Pb2CdSnS4 (P4mm)

The starting structure is that of PbS (Fm-3m), with 1/4 of the Pb replaced by Sn and 1/4 of the Pb replaced by Cd in one ordered arrangement.

How was it computed?
The geometry is from r2SCAN (VASP, 450 eV cutoff) under symmetry constraints. Single-point runs followed with the hybrid PBE0 (PySCF). Values from PBEsol (VASP) follow a separate relaxation.

Computing times, on virtual CPUs of a shared AMD EPYC server
Method | k-points | One run
r2SCAN (VASP) | 7×7×2 | not given
r2SCAN (GPAW) | 7×7×2 | 11 min on 8 CPUs
PBEsol (VASP) | 7×7×2 | not given
LAK (VASP) | 7×7×2 | not given
PBE0 (PySCF) | 4×4×1 | not given
One run is the wall time to compute the 8-atom cell from scratch, at fixed geometry with those k-points, plus any analysis of its bands, orbitals and charges, which differs between methods.

A machine-learned potential finds that this structure, once disturbed, distorts and gains at least 5 meV per atom. Spin-orbit coupling is left out of the properties listed below, though the crystal holds Pb. The formation energy's elemental references include the S8 molecule. PBE0 is a global hybrid on PBE. PBE0 typically makes a semiconductor's gap 0.5 eV too wide.

Where are the atoms?
The crystal is tetragonal (P4mm). Its primitive cell in POSCAR format:
Pb2CdSnS4
1.0
-4.1338 0 0
0 -4.1338 0
0 0 11.6588
S Cd Sn Pb
4 1 1 2
Direct
0 0 0.2729
0.5 0.5 0.5095
0 0 0.7297
0.5 0.5 0.0101
0 0 0.4983
0.5 0.5 0.7324
0 0 0.9907
0.5 0.5 0.2563

Cd has 6 S at 2.63 to 2.93 Å; Sn has 6 S at 2.60 to 3.24 Å; Pb has 6 S at 2.87 to 3.29 Å.

What does the calculation predict?
Band gap (eV): r2SCAN gives 0.00, PBE0 gives 1.06, PBEsol gives 0.00
Formation energy (eV/atom): r2SCAN gives −0.587, PBEsol gives −0.493
Volume per atom (Å³): r2SCAN gives 24.90, PBEsol gives 23.87
Highest TO phonon at Γ (cm⁻¹): PBEsol gives 257

It has no band gap in r2SCAN.

What is known of its stability?
At 0 K, PBEsol finds it unstable, with imaginary vibration at the zone centre (down to 38i cm⁻¹).